Relaxed structures: BaZnF4

Films of BaZnF4 with (110) faces were cut to different thicknesses. Each has the bulk's composition, and bare surfaces. The in-plane lattice was held at the bulk's, and all atoms relaxed.

BaZnF4 (Cmc21), relaxed in PBEsol (Quantum ESPRESSO):
{"group": "Cmc2_1", "cell": {"a": 4.186, "b": 14.548, "c": 5.837}, "sites": [["Ba", "4a", 0, 0.1481, 0.9573], ["F", "4a", 0, 0.077, 0.5158], ["F", "4a", 0, 0.3007, 0.1981], ["F", "4a", 0, 0.3327, 0.7275], ["F", "4a", 0, 0.4692, 0.3304], ["Zn", "4a", 0, 0.4133, 0.9995]]}

The (110) surface of BaZnF4 (Cmc21), 4.0 Å film, relaxed in PBEsol (Quantum ESPRESSO):
12
Lattice="5.8371 0 0 0 7.5689 0 0 0 16.403" pbc="T T F"
F 2.826 1.533 6.546
Ba 0.315 2.279 7.058
F 4.7 4.435 7.224
F 1.519 4.505 7.54
F 0.96 7.347 7.773
Zn 0.02 5.736 8.137
Zn 2.939 0.675 8.266
F 3.879 6.633 8.63
F 4.438 1.907 8.863
F 1.781 1.976 9.179
Ba 3.234 4.133 9.345
F 5.745 4.879 9.857

The (110) surface of BaZnF4 (Cmc21), 8.0 Å film, relaxed in PBEsol (Quantum ESPRESSO):
24
Lattice="5.8371 0 0 0 7.5689 0 0 0 20.4257" pbc="T T F"
F 2.79 1.481 6.629
Ba 0.34 2.231 6.983
F 4.696 4.219 7.434
F 1.445 4.565 7.548
Zn 5.805 5.736 8.047
F 4.039 6.644 8.03
F 0.972 7.407 8.072
Zn 2.956 0.657 8.412
F 4.573 1.734 8.911
F 1.753 2.139 9.137
Ba 3.128 4.414 9.53
F 5.694 5.495 10.057
F 2.775 7.328 10.369
Ba 0.209 0.84 10.896
F 4.671 3.115 11.288
F 1.655 3.52 11.514
Zn 0.038 4.597 12.014
F 3.891 5.416 12.354
F 1.12 6.179 12.396
Zn 2.886 7.087 12.379
F 4.364 0.689 12.877
F 1.778 1.035 12.991
Ba 3.259 3.023 13.442
F 5.709 3.773 13.796

The (110) surface of BaZnF4 (Cmc21), 12.1 Å film, relaxed in PBEsol (Quantum ESPRESSO):
36
Lattice="5.8371 0 0 0 7.5689 0 0 0 24.4485" pbc="T T F"
F 2.797 1.433 6.661
Ba 0.351 2.261 6.957
F 4.709 4.283 7.319
F 1.492 4.567 7.502
Zn 0.002 5.728 8.004
F 0.947 7.43 8.076
F 4.067 6.653 8.223
Zn 2.946 0.664 8.47
F 4.534 1.86 8.896
F 1.717 2.175 9.114
Ba 3.167 4.337 9.535
F 5.832 5.351 9.974
F 2.728 7.484 10.462
Ba 0.191 0.853 10.826
F 4.67 3.042 11.445
F 1.591 3.544 11.55
Zn 5.819 4.606 11.938
F 3.894 5.421 12.013
F 0.975 6.245 12.436
Zn 2.9 7.059 12.51
F 4.51 0.553 12.898
F 1.751 1.054 13.004
Ba 3.11 3.244 13.623
F 5.647 4.181 13.987
F 2.913 6.314 14.474
Ba 0.248 7.328 14.914
F 4.635 1.921 15.335
F 1.616 2.236 15.552
Zn 0.028 3.432 15.979
F 1.148 5.012 16.225
F 3.865 4.235 16.373
Zn 2.921 5.938 16.445
F 4.41 7.099 16.947
F 1.79 7.382 17.129
Ba 3.269 1.835 17.491
F 5.715 2.663 17.787
